Relaxed structures: La2Rh2Ga

Films of La2Rh2Ga with (110) faces were cut to different thicknesses. Each has the bulk's composition, and bare surfaces. The in-plane lattice was held at the bulk's, and all atoms relaxed.

The (110) surface of La2Rh2Ga (Cmce), 5.1 Å film, relaxed in r2SCAN:
10
Lattice="7.198 0 0 0 5.9324 0 0 0 17.1427" pbc="T T F"
La 3.851 1.619 6.54
Ga 7.163 2.653 6.943
Rh 5.2 4.174 7.02
La 7.029 5.611 8.111
Rh 1.95 1.961 8.183
Rh 5.549 2.153 8.959
La 3.43 4.436 9.032
Rh 1.601 5.873 10.123
Ga 3.564 1.461 10.2
La 0.252 2.495 10.603

The (110) surface of La2Rh2Ga (Cmce), 5.1 Å film, relaxed in PBEsol:
10
Lattice="7.2976 0 0 0 5.7504 0 0 0 17.1427" pbc="T T F"
La 4.022 1.485 6.561
Ga 0.002 2.609 7.005
Rh 5.25 4.044 6.999
Rh 2.005 1.788 8.125
La 6.965 5.475 8.348
La 3.316 4.264 8.795
Rh 5.654 2.2 9.018
Ga 3.651 1.38 10.137
Rh 1.601 5.695 10.143
La 0.374 2.504 10.581

The (110) surface of La2Rh2Ga (Cmce), 7.6 Å film, relaxed in r2SCAN:
15
Lattice="7.198 0 0 0 5.9324 0 0 0 19.6688" pbc="T T F"
La 4.007 1.611 6.439
Rh 4.994 4.209 6.984
Ga 7.04 2.749 7.276
Rh 1.879 1.553 7.987
La 2.698 4.439 8.066
La 6.517 5.819 8.866
Rh 5.444 2.796 9.301
Ga 3.599 1.282 9.834
Rh 1.754 5.7 10.368
La 0.681 2.677 10.803
La 4.5 4.057 11.603
Rh 5.319 1.011 11.682
Ga 0.158 5.748 12.393
Rh 2.204 4.288 12.685
La 3.191 0.954 13.23

The (110) surface of La2Rh2Ga (Cmce), 7.6 Å film, relaxed in PBEsol:
15
Lattice="7.2976 0 0 0 5.7504 0 0 0 19.6688" pbc="T T F"
La 4.168 1.562 6.506
Rh 5.071 4.075 6.99
Ga 7.173 2.687 7.272
Rh 1.904 1.496 8.032
La 2.696 4.294 8.105
La 6.613 5.649 8.883
Rh 5.526 2.704 9.268
Ga 3.649 1.243 9.834
Rh 1.772 5.533 10.4
La 0.684 2.587 10.786
Rh 5.394 0.99 11.636
La 4.602 3.942 11.564
Ga 0.125 5.55 12.397
Rh 2.226 4.161 12.679
La 3.13 0.923 13.163

The (110) surface of La2Rh2Ga (Cmce), 10.1 Å film, relaxed in r2SCAN:
20
Lattice="7.198 0 0 0 5.9324 0 0 0 22.1949" pbc="T T F"
La 4.142 1.621 6.445
Rh 5.123 4.228 6.939
Ga 7.177 2.762 7.243
Rh 1.987 1.542 8.004
La 2.802 4.484 7.992
La 6.608 5.824 8.81
Rh 5.534 2.701 9.204
Ga 3.671 1.228 9.874
Rh 1.816 5.63 10.481
La 0.729 2.692 10.633
La 4.328 4.254 11.562
Rh 5.415 1.317 11.714
Ga 0.072 5.718 12.321
Rh 1.935 4.246 12.991
La 3.009 1.123 13.385
La 6.401 2.462 14.203
Rh 5.586 5.405 14.191
Ga 3.578 4.184 14.952
Rh 1.524 2.719 15.256
La 0.543 5.326 15.75

The (110) surface of La2Rh2Ga (Cmce), 10.1 Å film, relaxed in PBEsol:
20
Lattice="7.2976 0 0 0 5.7504 0 0 0 22.1949" pbc="T T F"
La 4.283 1.611 6.532
Rh 5.19 4.109 6.965
Ga 7.27 2.711 7.287
Rh 1.973 1.508 8.087
La 2.783 4.365 8.061
La 6.67 5.673 8.893
Rh 5.6 2.719 9.256
Ga 3.735 1.212 9.856
Rh 1.855 5.47 10.514
La 0.778 2.618 10.677
La 4.427 4.116 11.518
Rh 5.504 1.263 11.681
Ga 0.086 5.521 12.339
Rh 1.951 4.015 12.939
La 3.021 1.061 13.302
La 6.432 2.369 14.133
Rh 5.622 5.226 14.108
Ga 3.622 4.023 14.907
Rh 1.541 2.624 15.23
La 0.634 5.122 15.663
